Relaxed structures: SnSi4Ge5

In SnSi4Ge5, every Si atom was replaced by Nb or Pb. Each began in the structure of SnSi4Ge5, and the atoms and the lattice relaxed within its symmetry.

SnSi4Ge5 (R3m), relaxed in HSE06 (our DFT code):
{"group": "R3m", "cell": {"a": 4.002, "c": 49.19}, "sites": [["Ge", "3a", 0, 0, 0.0481], ["Ge", "3a", 0, 0, 0.2519], ["Ge", "3a", 0, 0, 0.4456], ["Ge", "3a", 0, 0, 0.65], ["Ge", "3a", 0, 0, 0.8539], ["Si", "3a", 0, 0, 0.2029], ["Si", "3a", 0, 0, 0.3971], ["Si", "3a", 0, 0, 0.601], ["Si", "3a", 0, 0, 0.9991], ["Sn", "3a", 0, 0, 0.8003]]}

SnNb4Ge5 (R3m), unstable to distortion according to a learned potential, relaxed in PBEsol (our DFT code):
{"group": "R3m", "cell": {"a": 4.315, "c": 35.051}, "sites": [["Ge", "3a", 0, 0, 0.1121], ["Ge", "3a", 0, 0, 0.3319], ["Ge", "3a", 0, 0, 0.5616], ["Ge", "3a", 0, 0, 0.7223], ["Ge", "3a", 0, 0, 0.9433], ["Nb", "3a", 0, 0, 0.0269], ["Nb", "3a", 0, 0, 0.4175], ["Nb", "3a", 0, 0, 0.6387], ["Nb", "3a", 0, 0, 0.8036], ["Sn", "3a", 0, 0, 0.1922]]}

SnPb4Ge5 (R3m), relaxed in PBEsol (our DFT code):
{"group": "R3m", "cell": {"a": 4.443, "c": 54.463}, "sites": [["Ge", "3a", 0, 0, 0.0506], ["Ge", "3a", 0, 0, 0.2493], ["Ge", "3a", 0, 0, 0.4514], ["Ge", "3a", 0, 0, 0.6499], ["Ge", "3a", 0, 0, 0.8487], ["Pb", "3a", 0, 0, 0.0004], ["Pb", "3a", 0, 0, 0.1991], ["Pb", "3a", 0, 0, 0.4009], ["Pb", "3a", 0, 0, 0.5997], ["Sn", "3a", 0, 0, 0.7999]]}

SnPb4Ge5 (R3m), relaxed in HSE06 (our DFT code):
{"group": "R3m", "cell": {"a": 4.451, "c": 54.485}, "sites": [["Ge", "3a", 0, 0, 0.0506], ["Ge", "3a", 0, 0, 0.2494], ["Ge", "3a", 0, 0, 0.4512], ["Ge", "3a", 0, 0, 0.65], ["Ge", "3a", 0, 0, 0.8489], ["Pb", "3a", 0, 0, 0.0003], ["Pb", "3a", 0, 0, 0.1992], ["Pb", "3a", 0, 0, 0.4008], ["Pb", "3a", 0, 0, 0.5997], ["Sn", "3a", 0, 0, 0.8]]}

SnPb4Ge5 (R3m), relaxed in LDA (CP2K):
{"group": "R3m", "cell": {"a": 4.342, "c": 53.128}, "sites": [["Ge", "3a", 0, 0, 0.1509], ["Ge", "3a", 0, 0, 0.35], ["Ge", "3a", 0, 0, 0.5491], ["Ge", "3a", 0, 0, 0.7504], ["Ge", "3a", 0, 0, 0.9496], ["Pb", "3a", 0, 0, 0.4002], ["Pb", "3a", 0, 0, 0.5994], ["Pb", "3a", 0, 0, 0.8006], ["Pb", "3a", 0, 0, 0.9998], ["Sn", "3a", 0, 0, 0.2001]]}
